Relaxed structures: Ag2CoSnO4

In Ag2CoSnO4, the spins of the Co atoms were started parallel, alternating in sign from one plane of Co to the next, or absent. Indices refer to the conventional cell of the ordered crystal (C2/m). On the hexagonal axes of the simpler crystal in which Co and Sn aren't told apart, (010) is of the type {11-20}. The atoms, the lattice and the sizes of the moments relaxed in each state.

Ag2CoSnO4 (C2/m), spins alternating (001) planes, relaxed in PBE:
{"group": "C2/m", "cell": {"a": 12.795, "b": 3.181, "c": 5.534, "beta": 98.94}, "sites": [["Ag", "4i", 0.2451, 0, 0.2523], ["Co", "2b", 0, 0.5, 0], ["O", "4i", 0.0784, 0, 0.1983], ["O", "4i", 0.0865, 0.5, 0.6919], ["Sn", "2c", 0, 0, 0.5]]}

Ag2CoSnO4 (C2/m), spins alternating (010) planes, relaxed in PBE:
{"group": "C2/m", "cell": {"a": 12.795, "b": 3.181, "c": 5.536, "beta": 99.0}, "sites": [["Ag", "4i", 0.245, 0, 0.2515], ["Co", "2b", 0, 0.5, 0], ["O", "4i", 0.0784, 0, 0.1983], ["O", "4i", 0.0865, 0.5, 0.6917], ["Sn", "2c", 0, 0, 0.5]]}

Ag2CoSnO4 (started in C2/m), spins alternating (110) planes, relaxed in PBE:
{"group": "P-1", "cell": {"a": 3.197, "b": 5.513, "c": 6.586, "alpha": 81.25, "beta": 75.98, "gamma": 90.0}, "sites": [["Ag", "2i", 0.245, 0.2514, 0.51], ["Co", "1d", 0.5, 0, 0], ["O", "2i", 0.0779, 0.1964, 0.8441], ["O", "2i", 0.4139, 0.307, 0.1725], ["Sn", "1c", 0, 0.5, 0]]}

Ag2CoSnO4 (C2/m), no spin, relaxed in PBE:
{"group": "C2/m", "cell": {"a": 13.235, "b": 3.095, "c": 5.288, "beta": 98.41}, "sites": [["Ag", "4i", 0.2456, 0, 0.2517], ["Co", "2b", 0, 0.5, 0], ["O", "4i", 0.0752, 0, 0.1754], ["O", "4i", 0.081, 0.5, 0.7166], ["Sn", "2c", 0, 0, 0.5]]}
